Computed properties of ZrNi2As2 (P-3m1)

ZrNi2As2 was modelled from HfNi2As2 (P-3m1) by replacing Hf by Zr.

The geometry is from r2SCAN (500 eV cutoff) under symmetry constraints. Values from the hybrid HSE06 follow a separate relaxation.

Computing times, on virtual CPUs of a shared AMD EPYC server
Method | k-points | One run
r2SCAN | 11×11×7 | 36 s on 1 CPU
r2SCAN+rVV10 | 11×11×7 | 23 s on 1 CPU
HSE06 | 9×9×6 | 37 s on 4 CPUs
PBEsol+DMFT (w2dynamics) | 14×14×8 | not given
One run is the wall time to compute the 5-atom cell from scratch, at fixed geometry with those k-points, plus any analysis of its bands, orbitals and charges, which differs between methods. DMFT's k-points and times are for primitive cells, which can have fewer atoms, and one run covers its bands and all the iterations of its loop.

The properties listed below are for a state with no moment on Ni. The plasma energy is the unscreened one, from the bands' slopes on the Fermi surface, which was sampled on a fine grid of its own, and not on the k-mesh. It is not the plasmon's energy, which is shifted by transitions between bands. Among metals that have been measured, Drude fits to optical data mostly come within 10% of such values for simple and noble metals. They are up to about 40% lower for transition metals and their compounds, and lower still for strongly correlated ones. The mean over directions is a root mean square. The product ρλ of resistivity and mean free path follows from the Fermi surface alone, which was sampled on a fine grid of its own, and not on the k-mesh. It assumes one mean free path λ for all electrons, and gives neither ρ nor λ by itself. The smaller it is, the less resistivity a thin film's or wire's surfaces add. As a guide to real films it is rough: among metals that have been measured, fits to resistivity against thickness match it for some, and are larger for most, at times tenfold. The mean over directions is a harmonic one. HSE06 tends to make a metal's bands too wide and its moments too large, so a GGA is often nearer to measurement.

The crystal is trigonal, P-3m1 (No. 164), with a = 3.929 Å, c = 6.003 Å. Its sites are Ni 2d (1/3, 2/3, 0.333); As 2d (2/3, 1/3, 0.272); Zr 1a (0, 0, 0).

At 0 K, PBEsol in a DFT program finds an imaginary vibration in a supercell of 160 atoms, which may only come from too few k-points.

Formation energy (eV/atom): r2SCAN gives −0.707, HSE06 gives −0.740
Volume per atom (Å³): r2SCAN gives 16.05, HSE06 gives 15.90
Drude plasma energy (mean over directions), in eV: r2SCAN gives 4.88
Resistivity times mean free path, ρλ (mean over directions), in 10⁻¹⁶ Ω m²: r2SCAN gives 10.6

It has no band gap in r2SCAN, and the states at the Fermi level are mainly Ni d, Zr d and As p. It has none in HSE06 either. Dynamical mean-field theory (PBEsol+DMFT in w2dynamics; U = 8.5 eV and J = 0.93 eV on Ni d; a static U of 2 eV on As p) describes the paramagnet at 600 K. Such results depend on U and J, and some true Mott insulators stay metals. The paramagnet is a Fermi liquid. It has a mass enhancement of 1.2 and no large unscreened d moment.